Magnetic moments of Sr3Co4Al4 (I-43m)

The starting structure is that of Ca3Ir4Ge4 (I-43m), with Ir replaced by Co, Ge replaced by Al, and Ca replaced by Sr.

Method
VASP relaxed the atoms and the lattice in PBE, with PBE PAW potentials (Al, Co, Sr_sv), a 520 eV cutoff, Gaussian smearing of 0.1 eV and 5×5×5 k-points along the computed cell's own vectors. The spins are collinear and spin–orbit coupling is left out, so no moment has an orbital part. An atom's moment is the part within a sphere round it, so the atoms' moments needn't add up to the cell's. In a test, a search of spin orders like the one below ended with antiparallel spins for three in four known antiferromagnets, and with parallel ones for seven in eight ferromagnets.

Computing times, on virtual CPUs of a shared server
Method | k-points | Work | Runs | Total CPU time
PBE (VASP) | 5×5×5 | 1 cell of 11 atoms, relaxed | 9 | 3.2 h
A total includes any relaxation, mostly from another method's geometry, and further runs for band edges, spin states, other properties or references, whose cells and meshes can differ.

The PBE formation energy is against the pure elements, each relaxed by the same method, and has no fitted corrections. In a test on known compounds, such values lay typically 0.05 eV per atom from measured enthalpies, and over 0.18 in one case of ten. It doesn't show whether the crystal is stable against other compounds.

Structure
The crystal is cubic (I-43m). Its 11-atom cell in POSCAR format:
Sr3Co4Al4
1.0
-3.7988 3.7988 3.7988
3.7988 -3.7988 3.7988
3.7988 3.7988 -3.7988
Al Co Sr
4 4 3
Direct
0.6041 0 0
0 0.6041 0
0 0 0.6041
0.3959 0.3959 0.3959
0.2287 0 0
0 0.2287 0
0 0 0.2287
0.7713 0.7713 0.7713
0 0.5 0.5
0.5 0 0.5
0.5 0.5 0

Spin moments in μB, in the same order of atoms:
PBE: 0.00 0.00 0.00 0.00 0.24 0.24 0.24 0.24 0.00 0.00 0.00

Results
Net spin moment of the 11-atom cell: PBE gives 0.92 μB
Formation energy: PBE gives −0.154 eV/atom
Volume: PBE gives 19.93 Å³ per atom

In PBE the state given has parallel spins, and no gap or one of under 0.1 eV. Its spins started with sizes of 2.5 μB on Co. The crystal was first relaxed from a start with parallel spins, and two other patterns of signs were then tried at that geometry. The first state is the one given. The nearest other had no atom with a moment of 0.1 μB or more, with a net moment of 0.00 μB for this cell, and lay within 1 meV per atom of Co of it, above or below. So small a difference leaves the true order open. The relaxation kept the symmetry of the atoms and their starting spins. Any distortions of under 0.02 Å were then averaged out.